Relaxed structures: O3Br

In a sheet of O3Br, every O atom was replaced by S or Se. Each began in the structure of O3Br, and the atoms and the in-plane lattice relaxed within its symmetry.

A sheet of S3Br, unstable to distortion according to a learned potential, relaxed in PBE (VASP) (doubtful):
16
Lattice="8.8022 -0.339 0 -1.6104 8.6603 0 0 0 15.9354" pbc="T T F"
S 4.347 2.698 5.036
S -0.054 8.129 5.036
S 6.131 2.031 5.448
S 0.864 6.46 5.448
S 2.831 1.188 5.902
S 1.51 2.329 6.893
Br 5.287 6.334 6.881
Br 6.353 2.089 7.968
Br 0.839 6.232 7.968
S 5.682 5.992 9.042
Br 1.905 1.988 9.055
S 4.361 7.133 10.033
S 6.328 1.861 10.487
S 1.061 6.29 10.487
S 7.246 0.193 10.899
S 2.845 5.623 10.899

A sheet of Se3Br, unstable to distortion according to a learned potential, relaxed in PBE (VASP):
16
Lattice="7.7682 2.445 0 1.294 8.0404 0 0 0 16.1344" pbc="T T F"
Se 6.843 3.071 4.153
Se 3.778 6.068 4.153
Se 3.219 1.797 5.401
Se 5.151 3.771 5.465
Se 2.84 7.64 5.465
Se 1.689 3.12 6.456
Br 7.028 7.664 7.331
Br 5.896 3.551 8.067
Br 3.166 6.935 8.067
Br 2.035 2.821 8.803
Se 7.373 7.365 9.678
Se 6.223 2.845 10.669
Se 3.911 6.714 10.669
Se 5.843 8.688 10.734
Se 5.284 4.418 11.981
Se 2.219 7.415 11.981
